Mn2Fe4Al5Sn (Imm2)

Mn2Fe4Al5Sn was modelled from MnFe2Sn3 (Cmmm) by replacing 83.3% of the Sn by Al in an ordered pattern.

Method
The DFT code relaxed the cell in r2SCAN, with the DFT code's soft PAW datasets, plane waves to 500 eV, Gaussian smearing of 0.1 eV. A copy was also relaxed with PBEsol.

Computing times, on virtual CPUs of a shared AMD EPYC server
Method | k-points | One run
r2SCAN | 7×7×7 | 3.3 min on 2 CPUs
PBEsol | 7×7×7 | 3.5 min on 1 CPU
r2SCAN (second run) | 7×7×7 | 2.6 min on 2 CPUs
PBEsol+DMFT (w2dynamics) | 8×8×8 | not given
One run is the wall time to compute the 12-atom cell from scratch, at fixed geometry with those k-points, plus any analysis of its bands, orbitals and charges, which differs between methods. DMFT's k-points and times are for primitive cells, which can have fewer atoms, and one run covers its bands and all the iterations of its loop.

r2SCAN tends to overstate a metal's moments. The formation energy's elemental references include antiferromagnetic fcc Mn. Bulk Mn2Fe4Al5Sn was computed with parallel spins. At its relaxed geometry under PBEsol, the lower of two antiparallel starts ends within 15 meV per magnetic atom, so the true order is left open. That test may not hold for r2SCAN, which finds much larger moments.

Structure
The crystal is orthorhombic (Imm2). Its primitive cell in extended XYZ format, in Å:
12
Lattice="5.0334 0 0 -2.5167 -4.424 -4.3017 2.5167 4.424 -4.3017" pbc="T T T"
Mn 5.033 0.01 -0.044
Mn 5.033 0.01 -4.257
Fe 3.759 -2.224 -4.271
Fe 6.276 2.2 -4.332
Fe 3.791 2.2 -4.332
Fe 1.274 -2.224 -4.271
Al 2.517 -0.004 -0.086
Al 2.517 -0.004 -4.216
Al 5.033 1.465 -2.151
Al 5.033 1.58 -6.453
Al 0 -1.544 -2.151
Sn 0 -1.464 -6.453

Properties
Property | Method and value
Formation energy (eV/atom) | r2SCAN gives −0.063, PBEsol gives −0.094
Spin moment per atom (μB) | r2SCAN gives 1.13, PBEsol gives 0.82
Volume per atom (Å³) | r2SCAN gives 15.96, PBEsol gives 15.03
Bulk modulus (GPa) | PBEsol gives 113

It has no band gap in r2SCAN, and the states at the Fermi level are mainly Fe d and Mn d. Dynamical mean-field theory (PBEsol+DMFT in w2dynamics; U = 6.6 eV and J = 0.82 eV on Fe d; U = 6 eV and J = 0.76 eV on Mn d) describes the paramagnet at 600 K. Such results depend on U and J. The paramagnet is a bad metal, in which d electrons of Mn scatter too strongly to form quasiparticles, so it has no mass enhancement. It has unscreened d moments of up to 2.6 μB.

Stability
At 0 K, r2SCAN finds no imaginary vibration at the zone centre. Its r2SCAN energy of mixing from MnFe2Sn3 and MnFe2Al3 in the Cmmm structure is −8 meV/atom.